Relaxed structures from a DFT study of Ce on Si's site in SiO2 (P3221)

They can include metastable forms and reference structures, such as a clean host or a free molecule. Learned potentials proposed many of the starting structures, and made any amorphous part.

A periodic cell (CeO48Si23, charge +1, atomic moments summing to 0.9 μB), relaxed in r2SCAN:
72
Lattice="-4.9196 -8.521 0 -9.8392 0 0 0 0 -10.8317" pbc="T T T"
Si -13.398 -6.198 -10.827
O -11.859 -5.969 -10.362
O -9.545 -1.971 -10.259
O -6.919 -5.979 -10.21
O -4.706 -1.637 -10.127
O -7.093 -2.696 -9.757
O -2.236 -2.54 -9.802
O -9.36 -6.722 -9.705
O -4.427 -6.622 -9.498
Si -10.878 -6.595 -9.237
Si -8.584 -2.618 -9.15
Si -3.623 -2.191 -9.065
Si -5.965 -6.399 -8.968
O -11.437 -8.082 -8.864
O -9.158 -4.008 -8.564
O -4.144 -3.543 -8.362
O -6.421 -7.815 -8.342
O -10.988 -5.707 -7.858
O -8.558 -1.609 -7.876
O -3.42 -1.065 -7.939
O -5.999 -5.257 -7.815
Si -10.048 -4.488 -7.285
Ce -12.728 -8.301 -7.242
Si -5.102 -4.069 -7.181
Si -2.449 -0.001 -7.235
O -10.925 -3.277 -6.676
O -6.05 -2.897 -6.59
O -8.294 -7.439 -6.505
O -4.192 -6.975 -6.401
O -1.502 -0.739 -6.157
O -9.088 -4.997 -6.101
O -4.185 -4.519 -5.902
O -6.502 -0.468 -5.76
Si -10.902 -2.145 -5.506
Si -8.516 -6.318 -5.378
Si -5.985 -1.929 -5.284
Si -3.766 -5.918 -5.225
O -12.033 -6.05 -4.866
O -9.409 -1.902 -4.914
O -7.124 -5.941 -4.657
O -4.484 -1.791 -4.742
O -9.589 -6.862 -4.298
O -2.042 -2.595 -4.3
O -6.966 -2.481 -4.125
O -4.596 -6.391 -3.948
Si -11.038 -6.565 -3.66
Si -8.496 -2.293 -3.628
Si -3.478 -2.332 -3.603
Si -6.134 -6.386 -3.464
O -11.634 -7.888 -2.964
O -6.512 -7.867 -2.969
O -9.018 -3.68 -3.01
O -4.059 -3.706 -2.972
O -10.91 -5.434 -2.521
O -8.58 -1.124 -2.505
O -3.383 -1.208 -2.446
O -6.148 -5.289 -2.28
Si -9.967 -4.306 -1.866
Si -12.581 -8.51 -1.807
Si -5.048 -4.208 -1.786
Si -2.5 -0.019 -1.817
O -10.955 -3.181 -1.263
O -8.343 -7.381 -1.181
O -5.89 -2.96 -1.238
O -13.491 -7.363 -1.115
O -8.993 -4.885 -0.702
O -1.554 -0.629 -0.662
O -4.144 -4.828 -0.597
O -6.758 -0.621 -0.623
Si -8.371 -6.227 -0.055
Si -11.009 -2.081 -0.087
Si -6.111 -1.959 -0.006

A periodic cell (CeO48Si23, charge +2), relaxed in HSE06:
72
Lattice="-4.9196 -8.521 0 -9.8392 0 0 0 0 -10.8317" pbc="T T T"
Si -8.563 -6.348 -10.827
Si -10.918 -2.008 -10.664
O -11.969 -5.67 -10.238
O -4.652 -1.7 -10.19
O -7.174 -5.93 -10.102
O -9.645 -6.863 -9.741
O -4.571 -6.56 -9.749
O -7.022 -2.686 -9.701
O -9.521 -1.763 -9.71
O -2.176 -2.466 -9.592
Si -11.095 -6.496 -9.147
Si -6.051 -6.339 -9.09
Si -8.41 -2.733 -8.963
Si -3.65 -2.167 -9.026
O -12.012 -7.792 -8.787
O -6.358 -7.824 -8.46
O -9.076 -4.084 -8.485
O -4.194 -3.477 -8.282
O -3.526 -0.957 -7.966
Ce -13.75 -8.315 -7.9
O -10.939 -5.68 -7.76
O -5.838 -5.427 -7.802
O -8.178 -1.99 -7.384
Si -7.35 -8.52 -7.322
Si -9.954 -4.558 -7.171
Si -4.908 -4.298 -7.108
O -7.006 -1.257 -6.93
O -1.242 -0.802 -6.56
O -10.773 -3.337 -6.542
O -8.146 -7.501 -6.413
O -5.931 -3.449 -6.233
O -13.59 -7.494 -6.15
O -8.934 -5.067 -6.053
O -3.807 -4.924 -6.132
Si -1.238 -2.105 -5.561
Si -6.32 -2.085 -5.533
Si -8.337 -6.349 -5.296
Si -13.308 -6.191 -5.206
O -2.662 -2.3 -4.875
O -11.769 -6.132 -4.775
O -5.054 -1.388 -4.817
O -6.884 -6.03 -4.705
O -7.453 -2.279 -4.463
O -9.977 -1.755 -4.469
O -9.337 -6.812 -4.117
O -4.406 -6.393 -3.924
Si -3.864 -2.006 -3.848
Si -10.822 -6.55 -3.533
Si -8.736 -2.125 -3.523
Si -5.947 -6.395 -3.448
O -4.339 -3.406 -3.185
O -11.371 -7.893 -2.83
O -6.358 -7.816 -2.826
O -8.992 -3.552 -2.846
O -3.369 -1.052 -2.644
O -10.865 -5.342 -2.458
O -8.518 -0.972 -2.424
O -6.089 -5.242 -2.339
Si -5.104 -4.05 -1.911
Si -12.448 -8.418 -1.752
Si -2.442 -0.026 -1.805
Si -9.914 -4.26 -1.744
O -6.02 -2.902 -1.267
O -13.311 -7.182 -1.174
O -8.345 -7.492 -1.089
O -10.736 -3.138 -0.938
O -4.096 -4.632 -0.772
O -8.993 -4.963 -0.648
O -1.536 -0.677 -0.608
O -6.776 -0.565 -0.482
Si -3.542 -5.986 -0.114
Si -6.101 -1.936 -0.003

A periodic cell (CeO48Si23, charge +1, net moment 1 μB), relaxed in HSE06:
72
Lattice="-4.9196 -8.521 0 -9.8392 0 0 0 0 -10.8317" pbc="T T T"
Si -8.553 -6.34 -10.787
O -11.942 -5.954 -10.274
O -7.129 -6.031 -10.077
O -4.85 -1.65 -10.03
O -7.22 -2.805 -9.909
O -2.326 -2.476 -9.89
O -9.632 -1.799 -9.925
O -9.575 -6.933 -9.691
O -4.556 -6.597 -9.599
Si -11.07 -6.708 -9.125
Si -8.596 -2.766 -9.092
Si -3.668 -2.167 -9.077
Si -6.037 -6.317 -8.966
O -11.839 -8.064 -8.729
O -9.258 -4.17 -8.687
O -6.305 -7.765 -8.252
O -4.064 -3.532 -8.329
O -3.385 -1.009 -7.986
Ce -13.636 -8.496 -7.758
O -11.017 -5.789 -7.789
O -5.965 -5.204 -7.813
O -8.416 -1.986 -7.693
Si -10.035 -4.608 -7.319
Si -5.025 -4.058 -7.155
Si -2.388 -0.037 -7.219
O -10.884 -3.411 -6.652
O -5.947 -2.855 -6.612
O -13.702 -7.032 -6.417
O -1.266 -0.85 -6.38
O -8.165 -7.574 -6.323
O -8.962 -5.09 -6.226
O -6.724 -0.455 -5.987
O -4.152 -4.557 -5.894
Si -10.893 -2.241 -5.55
Si -6.047 -1.856 -5.364
Si -8.452 -6.326 -5.343
Si -3.649 -5.949 -5.247
O -11.965 -5.888 -4.752
O -9.493 -2.006 -4.814
O -4.604 -1.586 -4.719
O -7.076 -5.883 -4.64
O -2.192 -2.494 -4.458
O -9.545 -6.776 -4.251
O -7.014 -2.364 -4.199
O -4.562 -6.444 -4.025
Si -3.558 -2.217 -3.657
Si -10.987 -6.464 -3.602
Si -8.497 -2.261 -3.58
Si -6.067 -6.359 -3.477
O -4.098 -3.61 -3.041
O -11.568 -7.806 -2.92
O -6.512 -7.807 -2.947
O -8.857 -3.649 -2.859
O -10.858 -5.328 -2.469
O -8.568 -1.033 -2.535
O -3.326 -1.18 -2.448
O -6.066 -5.27 -2.293
Si -7.394 -8.504 -1.798
Si -12.559 -8.446 -1.814
Si -9.881 -4.264 -1.775
Si -5.022 -4.139 -1.822
O -5.869 -2.904 -1.276
O -10.757 -3.063 -1.165
O -8.381 -7.427 -1.128
O -13.484 -7.299 -1.144
O -9.049 -4.955 -0.591
O -4.106 -4.748 -0.634
O -6.813 -0.61 -0.608
O -1.494 -0.552 -0.642
Si -3.584 -6.137 -0.03
Si -10.974 -1.982 -0.006
Si -6.193 -1.971 -0.017

A periodic cell (CeO48Si23), relaxed in HSE06:
72
Lattice="-4.9196 -8.521 0 -9.8392 0 0 0 0 -10.8317" pbc="T T T"
Si -13.419 -6.226 -10.812
Si -6.139 -1.979 -10.788
O -9.524 -2.058 -10.398
O -11.908 -5.951 -10.318
O -6.968 -5.952 -10.175
O -4.689 -1.701 -10.149
O -2.212 -2.542 -9.774
O -9.418 -6.696 -9.719
O -7.118 -2.558 -9.628
O -4.499 -6.642 -9.535
Si -10.924 -6.58 -9.192
Si -8.662 -2.572 -9.143
Si -3.614 -2.202 -9.061
Si -5.992 -6.375 -8.952
O -11.456 -8.031 -8.795
O -9.145 -4.005 -8.576
O -6.463 -7.768 -8.297
O -4.118 -3.532 -8.313
O -3.429 -1.044 -7.969
O -8.919 -1.561 -7.932
O -10.975 -5.654 -7.846
O -5.999 -5.221 -7.817
Si -10.023 -4.468 -7.289
Si -7.396 -8.52 -7.222
Si -5.105 -4.051 -7.152
Ce -7.792 -0.004 -7.219
O -10.916 -3.295 -6.629
O -6.055 -2.862 -6.596
O -8.351 -7.474 -6.478
O -13.83 -6.953 -6.523
O -9.041 -4.988 -6.123
O -1.549 -0.752 -6.141
O -4.234 -4.516 -5.862
O -6.533 -0.488 -5.642
Si -10.911 -2.144 -5.491
Si -8.536 -6.32 -5.381
Si -3.743 -5.95 -5.303
Si -6.002 -1.94 -5.247
O -9.417 -1.878 -4.909
O -12.039 -5.965 -4.814
O -7.133 -5.985 -4.668
O -4.496 -1.826 -4.721
O -9.609 -6.824 -4.294
O -2.046 -2.571 -4.267
O -4.606 -6.474 -4.053
O -6.987 -2.57 -4.124
Si -11.059 -6.544 -3.656
Si -8.499 -2.294 -3.63
Si -3.485 -2.315 -3.575
Si -6.108 -6.412 -3.504
O -11.625 -7.873 -2.955
O -9.075 -3.655 -3.01
O -6.496 -7.867 -2.945
O -4.072 -3.653 -2.891
O -10.908 -5.455 -2.485
O -3.408 -1.155 -2.456
O -8.549 -1.121 -2.518
O -6.11 -5.307 -2.335
Si -9.994 -4.302 -1.858
Si -5.072 -4.219 -1.754
Si -7.629 0 -1.805
Si -2.503 0 -1.804
O -11.035 -3.214 -1.281
O -8.33 -7.366 -1.153
O -13.468 -7.398 -1.094
O -5.988 -3.066 -1.129
O -8.996 -4.87 -0.718
O -1.58 -0.655 -0.66
O -6.708 -0.65 -0.654
O -4.157 -4.865 -0.6
Si -11.03 -2.113 -0.109
Si -8.408 -6.207 -0.034

A periodic cell (CeO48Si23, charge -1, net moment 1 μB), relaxed in HSE06:
72
Lattice="-4.9196 -8.521 0 -9.8392 0 0 0 0 -10.8317" pbc="T T T"
Si -13.402 -6.222 -10.799
Si -6.174 -1.98 -10.745
O -9.512 -2.135 -10.438
O -11.883 -5.96 -10.335
O -6.965 -5.919 -10.159
O -4.704 -1.704 -10.148
O -2.229 -2.555 -9.814
O -9.398 -6.72 -9.729
O -7.149 -2.544 -9.582
O -4.501 -6.575 -9.524
Si -10.922 -6.667 -9.213
Si -8.71 -2.594 -9.11
Si -3.611 -2.186 -9.072
O -11.436 -8.114 -8.903
Si -5.983 -6.311 -8.921
O -9.154 -4.078 -8.615
O -6.449 -7.707 -8.27
O -4.106 -3.49 -8.281
O -3.383 -1.005 -8.019
O -10.969 -5.731 -7.862
O -9.085 -1.644 -7.921
O -6.021 -5.129 -7.815
Si -10.027 -4.534 -7.323
Ce -7.83 -0.016 -7.208
Si -2.434 0.001 -7.22
Si -5.111 -3.984 -7.117
O -4.122 -6.865 -6.561
O -10.935 -3.384 -6.628
O -6.046 -2.777 -6.58
O -8.31 -7.518 -6.424
O -9.029 -5.031 -6.155
O -1.529 -0.808 -6.164
O -4.249 -4.446 -5.82
Si -10.895 -2.205 -5.521
O -6.504 -0.405 -5.515
Si -8.533 -6.338 -5.369
Si -3.781 -5.931 -5.349
Si -5.99 -1.854 -5.217
O -12.066 -5.972 -4.857
O -9.406 -1.944 -4.928
O -4.464 -1.806 -4.711
O -7.149 -5.973 -4.633
O -9.622 -6.82 -4.29
O -2.031 -2.6 -4.278
O -6.955 -2.567 -4.103
O -4.594 -6.416 -4.036
Si -11.093 -6.542 -3.697
Si -8.476 -2.299 -3.643
Si -3.462 -2.314 -3.579
Si -6.092 -6.389 -3.492
O -9.037 -3.655 -2.994
O -6.453 -7.856 -2.942
O -11.644 -7.831 -2.917
O -4.087 -3.617 -2.865
O -10.929 -5.421 -2.551
O -8.572 -1.098 -2.558
O -3.351 -1.152 -2.461
O -6.109 -5.299 -2.309
Si -9.997 -4.311 -1.883
Si -7.373 -8.519 -1.803
Si -7.654 0.001 -1.804
Si -5.072 -4.208 -1.73
O -11.045 -3.221 -1.318
O -13.495 -7.42 -1.057
O -8.276 -7.368 -1.146
O -6.007 -3.099 -1.062
O -9.019 -4.905 -0.743
O -6.731 -0.69 -0.687
O -1.535 -0.663 -0.662
O -4.117 -4.863 -0.615
Si -11.019 -2.138 -0.128
Si -8.395 -6.208 -0.026

A periodic cell (CeO48Si23, charge -2, net moment 2 μB), relaxed in HSE06:
72
Lattice="-4.9196 -8.521 0 -9.8392 0 0 0 0 -10.8317" pbc="T T T"
Si -8.494 -6.282 -10.788
O -9.454 -2.134 -10.491
Si -6.117 -1.573 -10.513
O -11.914 -6.17 -10.378
O -4.494 -1.558 -10.193
O -7.032 -5.999 -10.146
O -9.455 -6.827 -9.652
O -2.118 -2.514 -9.72
O -4.552 -6.694 -9.564
O -7.119 -2.412 -9.478
O -6.361 -0.079 -9.415
Si -11.035 -6.937 -9.188
Si -8.69 -2.52 -9.104
Si -3.548 -2.151 -9.061
Si -6.019 -6.395 -8.944
O -9.084 -4.012 -8.593
O -4.173 -3.476 -8.399
O -6.486 -7.768 -8.253
O -10.946 -5.717 -7.959
O -9.164 -1.518 -7.983
O -6.002 -5.207 -7.852
O -3.373 -1.081 -7.872
Ce -12.636 -8.51 -7.388
Si -10.021 -4.551 -7.38
Si -5.106 -4.026 -7.207
Si -2.408 -0.038 -7.137
O -10.941 -3.404 -6.671
O -6.069 -2.888 -6.583
O -4.138 -7.066 -6.421
O -8.235 -7.525 -6.324
O -9.035 -5.051 -6.186
O -1.508 -0.837 -6.077
O -4.171 -4.512 -5.988
O -6.451 -0.469 -5.645
Si -10.904 -2.279 -5.519
Si -3.782 -5.962 -5.371
Si -8.525 -6.305 -5.333
Si -5.997 -1.916 -5.259
O -12.055 -5.912 -4.914
O -9.413 -2.099 -4.929
O -4.476 -1.904 -4.735
O -7.189 -5.867 -4.545
O -9.641 -6.791 -4.281
O -2.051 -2.689 -4.284
O -6.964 -2.56 -4.103
O -4.611 -6.183 -3.995
Si -11.127 -6.494 -3.733
Si -8.489 -2.35 -3.63
Si -3.455 -2.293 -3.572
Si -6.09 -6.176 -3.399
O -11.792 -7.783 -3.071
O -9.008 -3.687 -2.902
O -6.376 -7.646 -2.803
O -4.084 -3.461 -2.677
O -8.646 -1.098 -2.62
O -3.257 -1 -2.634
O -10.964 -5.412 -2.549
O -6.147 -5.057 -2.248
Si -12.627 -8.508 -1.904
Si -7.344 -8.444 -1.802
Si -10.026 -4.333 -1.833
Si -5.102 -4.025 -1.534
O -11.069 -3.227 -1.285
O -13.582 -7.454 -1.128
O -8.346 -7.399 -1.119
O -6.661 -0.657 -0.927
O -9.121 -4.974 -0.665
O -5.935 -2.947 -0.749
O -1.549 -0.671 -0.675
O -4.132 -4.891 -0.564
Si -10.984 -2.124 -0.112
Si -13.446 -6.294 0

A periodic cell (CeO48Si23, charge -3, net moment 1 μB), relaxed in HSE06:
72
Lattice="-4.9196 -8.521 0 -9.8392 0 0 0 0 -10.8317" pbc="T T T"
Si -13.452 -6.349 -10.817
Si -8.586 -6.298 -10.713
O -9.413 -2.243 -10.599
Si -6.06 -1.548 -10.503
O -11.936 -6.224 -10.361
O -7.086 -6.007 -10.155
O -4.398 -1.602 -10.212
O -2.041 -2.492 -9.668
O -4.609 -6.704 -9.582
O -7.052 -2.611 -9.64
O -9.516 -6.725 -9.511
O -6.356 -0.296 -9.425
Si -8.592 -2.499 -9.206
Si -6.06 -6.393 -8.962
Si -3.499 -2.168 -9.042
Si -11.113 -6.706 -8.944
O -8.913 -3.907 -8.473
O -4.153 -3.489 -8.388
O -6.553 -7.745 -8.249
O -11.119 -5.144 -8.202
O -9.101 -1.378 -8.223
O -6.031 -5.199 -7.876
O -3.33 -1.139 -7.806
Si -10.039 -4.338 -7.401
Ce -7.5 -0.115 -7.394
Si -5.115 -4.041 -7.226
Si -2.435 -0.01 -7.112
O -10.864 -3.164 -6.639
O -6.049 -2.883 -6.574
O -13.892 -7.165 -6.509
O -8.32 -7.515 -6.342
O -9.206 -5.069 -6.197
O -4.227 -4.594 -6.004
O -1.494 -0.68 -5.987
O -6.387 -0.511 -5.488
Si -8.618 -6.292 -5.358
Si -3.814 -6.061 -5.439
Si -10.838 -2.112 -5.446
Si -5.953 -1.978 -5.197
O -12.109 -5.915 -4.918
O -9.33 -1.987 -4.89
O -4.417 -2.014 -4.725
O -7.266 -5.852 -4.583
O -9.69 -6.791 -4.268
O -1.952 -2.587 -4.215
O -4.703 -6.328 -4.1
O -6.933 -2.666 -4.074
Si -11.183 -6.491 -3.739
Si -8.446 -2.374 -3.59
Si -3.402 -2.327 -3.532
Si -6.155 -6.198 -3.45
O -11.859 -7.761 -3.075
O -9.056 -3.7 -2.911
O -6.53 -7.614 -2.775
O -3.96 -3.577 -2.712
O -11.019 -5.398 -2.571
O -8.593 -1.157 -2.556
O -3.322 -1.035 -2.574
O -6.118 -5.049 -2.334
Si -7.669 -0.013 -1.872
Si -10.075 -4.343 -1.832
Si -7.424 -8.461 -1.739
Si -5.048 -4.059 -1.582
O -11.129 -3.244 -1.282
O -13.592 -7.531 -1.094
O -8.443 -7.481 -0.991
O -6.541 -0.657 -0.994
O -5.812 -2.91 -0.861
O -9.175 -5.019 -0.684
O -1.538 -0.687 -0.682
O -4.144 -4.966 -0.596
Si -10.966 -2.14 -0.112

A periodic cell (CeO48Si23, charge +2), relaxed in DD-RSH-CAM:
72
Lattice="-4.9196 -8.521 0 -9.8392 0 0 0 0 -10.8317" pbc="T T T"
Si -10.854 -2.096 -10.62
O -12.032 -5.761 -10.3
O -7.227 -6.236 -10.058
O -4.809 -1.667 -9.971
O -7.197 -2.59 -9.866
O -9.731 -6.884 -9.832
O -4.598 -6.55 -9.672
O -2.291 -2.434 -9.745
O -9.628 -1.649 -9.538
Si -11.133 -6.499 -9.205
Si -6.056 -6.203 -9.052
Si -8.451 -2.627 -8.953
Si -3.617 -1.992 -8.981
O -12.017 -7.755 -8.727
O -9.064 -3.996 -8.52
O -5.909 -4.852 -8.26
O -3.254 -0.645 -8.203
O -6.176 -7.439 -7.978
O -10.949 -5.59 -7.907
O -4.001 -3.133 -7.931
Ce -13.701 -8.211 -7.771
O -8.094 -1.886 -7.442
Si -9.922 -4.564 -7.271
Si -7.233 -8.434 -7.186
Si -4.886 -4.223 -7.196
O -6.825 -1.441 -6.987
O -4.015 -5.418 -6.567
O -10.663 -3.393 -6.502
O -1.206 -0.881 -6.539
O -8.897 -5.252 -6.292
O -8.109 -7.698 -6.118
O -5.774 -3.612 -6.038
O -13.336 -7.753 -5.9
Si -11.09 -2.191 -5.559
Si -6.322 -2.22 -5.523
Si -8.475 -6.386 -5.271
Si -13.43 -6.278 -5.26
O -2.726 -2.398 -5.015
O -12.03 -5.835 -4.684
O -5.123 -1.514 -4.733
O -7.593 -2.353 -4.629
O -7.164 -5.942 -4.525
O -10.095 -1.9 -4.366
O -9.625 -6.674 -4.227
O -4.667 -6.336 -4.119
Si -3.834 -2.078 -3.902
Si -8.74 -2.115 -3.551
Si -11.004 -6.284 -3.537
Si -6.094 -6.302 -3.418
O -4.234 -3.422 -3.128
O -11.5 -7.577 -2.763
O -3.228 -1.073 -2.828
O -6.411 -7.689 -2.718
O -8.868 -3.409 -2.65
O -8.419 -0.867 -2.625
O -10.869 -5.051 -2.531
O -6.069 -5.133 -2.351
Si -5.04 -4.026 -1.883
Si -12.481 -8.349 -1.787
Si -2.354 -0.172 -1.842
Si -9.741 -4.309 -1.682
O -5.843 -2.841 -1.216
O -13.455 -7.281 -1.097
O -8.834 -5.399 -0.991
O -8.288 -7.926 -0.884
O -1.349 -0.987 -0.875
O -4.124 -4.714 -0.758
O -6.743 -0.541 -0.605
O -10.327 -3.399 -0.506
Si -3.62 -6.057 -0.093
Si -8.554 -6.619 -0.037
Si -6.123 -1.875 -0.004

A periodic cell (CeO48Si23), relaxed in DD-RSH-CAM:
72
Lattice="-4.9196 -8.521 0 -9.8392 0 0 0 0 -10.8317" pbc="T T T"
Si -13.431 -6.247 -10.822
Si -6.152 -1.992 -10.786
O -11.958 -5.943 -10.292
O -9.591 -2.092 -10.343
O -7.017 -5.97 -10.126
O -4.752 -1.696 -10.092
O -9.475 -6.659 -9.763
O -2.287 -2.523 -9.833
O -7.172 -2.533 -9.672
O -4.545 -6.634 -9.587
Si -10.949 -6.542 -9.204
Si -8.678 -2.559 -9.133
Si -3.632 -2.16 -9.063
Si -5.993 -6.353 -8.952
O -11.462 -7.969 -8.776
O -9.121 -3.973 -8.54
O -4.103 -3.447 -8.26
O -6.447 -7.702 -8.24
O -3.375 -0.982 -8.034
O -10.953 -5.607 -7.889
O -5.929 -5.185 -7.863
O -8.883 -1.54 -7.947
Si -9.991 -4.477 -7.29
Si -5.074 -4.042 -7.15
Ce -7.766 -0.002 -7.221
Si -2.437 0.001 -7.222
O -10.846 -3.332 -6.581
O -6.034 -2.909 -6.554
O -13.795 -6.975 -6.506
O -8.297 -7.536 -6.413
O -9.026 -5.074 -6.177
O -1.531 -0.818 -6.199
O -4.209 -4.549 -5.897
O -6.542 -0.55 -5.662
Si -10.912 -2.166 -5.49
Si -8.553 -6.363 -5.379
Si -3.759 -5.964 -5.312
Si -6.027 -1.978 -5.236
O -9.464 -1.885 -4.856
O -12.093 -5.99 -4.77
O -4.554 -1.862 -4.677
O -7.208 -6.003 -4.609
O -9.673 -6.829 -4.351
O -2.095 -2.552 -4.317
O -4.673 -6.44 -4.107
O -7.038 -2.577 -4.15
Si -11.072 -6.531 -3.658
Si -8.512 -2.273 -3.62
Si -3.494 -2.293 -3.582
Si -6.132 -6.376 -3.501
O -9.071 -3.593 -2.951
O -11.613 -7.826 -2.914
O -6.479 -7.799 -2.886
O -4.05 -3.596 -2.846
O -8.505 -1.085 -2.553
O -10.854 -5.427 -2.539
O -3.359 -1.111 -2.518
O -6.086 -5.248 -2.381
Si -9.969 -4.31 -1.855
Si -5.047 -4.212 -1.758
Si -7.601 -0.001 -1.805
Si -2.472 0 -1.804
O -11.009 -3.273 -1.235
O -13.422 -7.435 -1.058
O -8.28 -7.411 -1.092
O -5.933 -3.095 -1.074
O -8.974 -4.926 -0.764
O -4.153 -4.928 -0.66
O -6.695 -0.697 -0.696
O -1.562 -0.723 -0.719
Si -11.053 -2.149 -0.112
Si -8.416 -6.229 -0.028

A periodic cell (CeO48Si23, charge -1, net moment 1 μB), relaxed in DD-RSH-CAM:
72
Lattice="-4.9196 -8.521 0 -9.8392 0 0 0 0 -10.8317" pbc="T T T"
Si -13.415 -6.248 -10.807
Si -6.184 -1.989 -10.741
O -9.581 -2.182 -10.395
O -11.933 -5.95 -10.307
O -7.003 -5.934 -10.115
O -4.764 -1.692 -10.087
O -2.304 -2.534 -9.871
O -9.444 -6.665 -9.771
O -4.543 -6.578 -9.571
O -7.202 -2.51 -9.622
Si -10.936 -6.622 -9.228
Si -8.73 -2.583 -9.105
Si -3.627 -2.14 -9.074
O -11.421 -8.054 -8.899
Si -5.981 -6.293 -8.922
O -9.132 -4.047 -8.578
O -6.44 -7.64 -8.211
O -4.083 -3.402 -8.229
O -3.329 -0.941 -8.086
O -10.949 -5.687 -7.898
O -5.944 -5.095 -7.864
O -9.071 -1.623 -7.939
Si -9.994 -4.543 -7.32
Ce -7.816 -0.014 -7.217
Si -2.398 0 -7.22
Si -5.078 -3.974 -7.12
O -10.858 -3.418 -6.578
O -4.118 -6.883 -6.538
O -6.028 -2.821 -6.544
O -8.255 -7.583 -6.357
O -9.007 -5.12 -6.209
O -1.519 -0.875 -6.224
O -4.227 -4.473 -5.856
Si -10.894 -2.223 -5.519
O -6.499 -0.466 -5.524
Si -8.55 -6.385 -5.368
Si -3.805 -5.94 -5.35
Si -6.009 -1.899 -5.205
O -9.45 -1.941 -4.878
O -12.122 -6.008 -4.819
O -4.515 -1.859 -4.67
O -7.226 -5.993 -4.572
O -9.685 -6.834 -4.353
O -2.071 -2.582 -4.322
O -4.665 -6.37 -4.075
O -7.006 -2.577 -4.129
Si -11.105 -6.535 -3.702
Si -8.49 -2.275 -3.635
Si -3.466 -2.299 -3.581
Si -6.124 -6.35 -3.483
O -11.631 -7.787 -2.879
O -6.437 -7.789 -2.882
O -9.041 -3.586 -2.937
O -4.062 -3.566 -2.814
O -10.867 -5.398 -2.612
O -8.523 -1.062 -2.59
O -3.304 -1.109 -2.523
O -6.099 -5.235 -2.348
Si -9.976 -4.317 -1.884
Si -7.345 -8.52 -1.802
Si -7.622 0 -1.804
Si -5.05 -4.202 -1.73
O -11.035 -3.284 -1.278
O -8.226 -7.409 -1.084
O -13.444 -7.459 -1.022
O -5.945 -3.124 -1.001
O -8.994 -4.955 -0.794
O -4.121 -4.935 -0.673
O -6.714 -0.736 -0.728
O -1.52 -0.732 -0.721
Si -11.048 -2.178 -0.135
Si -8.395 -6.22 -0.026

A periodic cell (CeO48Si23, charge -2, net moment 2 μB), relaxed in DD-RSH-CAM:
72
Lattice="-4.9196 -8.521 0 -9.8392 0 0 0 0 -10.8317" pbc="T T T"
Si -8.516 -6.331 -10.794
O -9.511 -2.189 -10.478
Si -6.146 -1.545 -10.509
O -11.981 -6.157 -10.338
O -7.104 -6.044 -10.088
O -4.562 -1.501 -10.116
O -2.186 -2.461 -9.771
O -9.531 -6.857 -9.725
O -4.615 -6.693 -9.632
O -7.159 -2.383 -9.521
O -6.442 -0.06 -9.444
Si -11.076 -6.937 -9.206
Si -8.705 -2.517 -9.126
Si -3.564 -2.084 -9.055
Si -6.029 -6.385 -8.949
O -9.068 -3.984 -8.575
O -4.155 -3.382 -8.351
O -6.448 -7.708 -8.173
O -10.89 -5.718 -8.005
O -9.158 -1.506 -8.035
O -5.93 -5.171 -7.918
O -3.326 -1.002 -7.915
Si -9.975 -4.585 -7.394
Ce -7.723 -0.021 -7.364
Si -5.075 -4.016 -7.218
Si -2.357 -0.038 -7.12
O -10.856 -3.467 -6.628
O -6.042 -2.933 -6.55
O -4.114 -7.087 -6.352
O -8.984 -5.142 -6.256
O -8.143 -7.581 -6.23
O -1.483 -0.924 -6.139
O -4.147 -4.546 -6.037
O -6.467 -0.538 -5.628
Si -10.904 -2.326 -5.517
Si -8.519 -6.338 -5.33
Si -3.799 -5.953 -5.35
Si -6.017 -1.968 -5.242
O -12.104 -5.922 -4.855
O -9.46 -2.12 -4.869
O -4.527 -1.958 -4.684
O -7.258 -5.868 -4.471
O -9.693 -6.788 -4.357
O -2.097 -2.7 -4.333
O -7.012 -2.591 -4.129
O -4.68 -6.102 -4.022
Si -11.124 -6.48 -3.733
Si -8.498 -2.334 -3.614
Si -3.45 -2.275 -3.575
Si -6.119 -6.109 -3.375
O -11.746 -7.743 -3.02
O -9.007 -3.613 -2.822
O -6.354 -7.549 -2.729
O -8.59 -1.051 -2.668
O -3.179 -0.944 -2.736
O -10.892 -5.387 -2.602
O -4.047 -3.379 -2.607
O -6.131 -4.958 -2.28
Si -12.596 -8.497 -1.908
Si -7.307 -8.442 -1.824
Si -10.003 -4.343 -1.817
Si -5.082 -3.988 -1.524
O -11.07 -3.303 -1.239
O -13.537 -7.464 -1.127
O -8.303 -7.459 -1.079
O -6.675 -0.691 -0.944
O -1.528 -0.743 -0.765
O -9.105 -5.041 -0.702
O -5.867 -2.931 -0.697
O -4.16 -4.934 -0.615
Si -11.012 -2.16 -0.13
Si -13.475 -6.304 -0.019
